CuInS2 (P63/mmc)

This crystal was modelled from CuGaS2 (P63/mmc; itself made from CuAlO2 by substitution) by replacing Ga by In.

How was it computed?
Structure relaxed by PBEsol in the program VASP. Also run on that structure: the hybrid HSE06 (VASP). Relaxed separately: the machine-learned potential SevenNet-l3i5.

Computing times, on virtual CPUs of a shared server
Method | k-points | One run
PBEsol (VASP) | 8×8×2 | not given
MS2 (GPAW) | 8×8×2 | 3.8 min on 2 CPUs
HSE06 (VASP) | 5×5×1 | not given
SevenNet-l3i5 | n/a | under 1 s on 1 CPU
One run is the wall time to compute the 8-atom cell from scratch, at fixed geometry with those k-points, plus any analysis of its bands, orbitals and charges, which differs between methods.

The HSE06 k-mesh misses a band edge, which was reached by a step of 0.32 eV along the PBEsol bands. The formation energy's elemental references include the S8 molecule.

Where are the atoms?
The crystal is hexagonal (P63/mmc). Its primitive cell in POSCAR format:
CuInS2
1.0
3.8594 0 0
-1.9297 3.3423 0
0 0 13.9286
S Cu In
4 2 2
Direct
0.3333 0.6667 0.4013
0.6667 0.3333 0.9013
0.3333 0.6667 0.0987
0.6667 0.3333 0.5987
0.6667 0.3333 0.75
0.3333 0.6667 0.25
0 0 0
0 0 0.5

In has 6 S at 2.62 Å.

What does the calculation predict?
Property | Method and value
Band gap (eV) | PBEsol gives 0.94, HSE06 gives 2.08
Formation energy (eV/atom) | PBEsol gives −0.375, SevenNet-l3i5 gives −0.386
Volume per atom (Å³) | PBEsol gives 22.46, SevenNet-l3i5 gives 23.82
Bulk modulus (GPa) | SevenNet-l3i5 gives 54
Highest TO phonon at Γ (cm⁻¹) | PBEsol gives 445, SevenNet-l3i5 gives 428

In PBEsol the gap is nearly direct; the valence edge is mainly S p and Cu d.

What has been measured?
A sample of this composition has been made, with a cell that fits I-42d (quoted by Xiong et al., 2025).

What is known of its stability?
At 0 K, PBEsol finds no imaginary vibration at the zone centre, though SevenNet-l3i5 finds it unstable, with imaginary vibration in a supercell of 32 atoms (down to 39i cm⁻¹).